Relaxed structures: Sb2Se3

A uniaxial stress strained Sb2Se3 along [001]. Positive strain is tensile. The atoms and the rest of the lattice relaxed, so that the only stress is the imposed one.

Sb2Se3 (Pnma), -0.5% uniaxial strain along [001], relaxed in PBE+D3(BJ) (VASP):
{"group": "Pnma", "cell": {"a": 11.696, "b": 3.995, "c": 11.256}, "sites": [["Sb", "4c", 0.0185, 0.25, 0.3297], ["Sb", "4c", 0.1515, 0.75, 0.04], ["Se", "4c", 0.0557, 0.25, 0.8663], ["Se", "4c", 0.129, 0.75, 0.4469], ["Se", "4c", 0.2163, 0.25, 0.1994]]}

Sb2Se3 (Pnma), -1% uniaxial strain along [001], relaxed in PBE+D3(BJ) (VASP):
{"group": "Pnma", "cell": {"a": 11.717, "b": 4.001, "c": 11.2}, "sites": [["Sb", "4c", 0.0182, 0.25, 0.3299], ["Sb", "4c", 0.1517, 0.75, 0.04], ["Se", "4c", 0.0553, 0.25, 0.866], ["Se", "4c", 0.1291, 0.75, 0.447], ["Se", "4c", 0.2163, 0.25, 0.1997]]}

Sb2Se3 (Pnma), -1.5% uniaxial strain along [001], relaxed in PBE+D3(BJ) (VASP):
{"group": "Pnma", "cell": {"a": 11.738, "b": 4.006, "c": 11.143}, "sites": [["Sb", "4c", 0.018, 0.25, 0.33], ["Sb", "4c", 0.1519, 0.75, 0.0399], ["Se", "4c", 0.055, 0.25, 0.8657], ["Se", "4c", 0.1291, 0.75, 0.4471], ["Se", "4c", 0.2163, 0.25, 0.2]]}

Sb2Se3 (Pnma), -1.5% uniaxial strain along [001], other dimensions held, relaxed in PBE+D3(BJ) (VASP):
{"group": "Pnma", "cell": {"a": 11.676, "b": 3.989, "c": 11.143}, "sites": [["Sb", "4c", 0.0169, 0.25, 0.33], ["Sb", "4c", 0.1527, 0.75, 0.0401], ["Se", "4c", 0.0555, 0.25, 0.8657], ["Se", "4c", 0.1294, 0.75, 0.4471], ["Se", "4c", 0.217, 0.25, 0.2007]]}
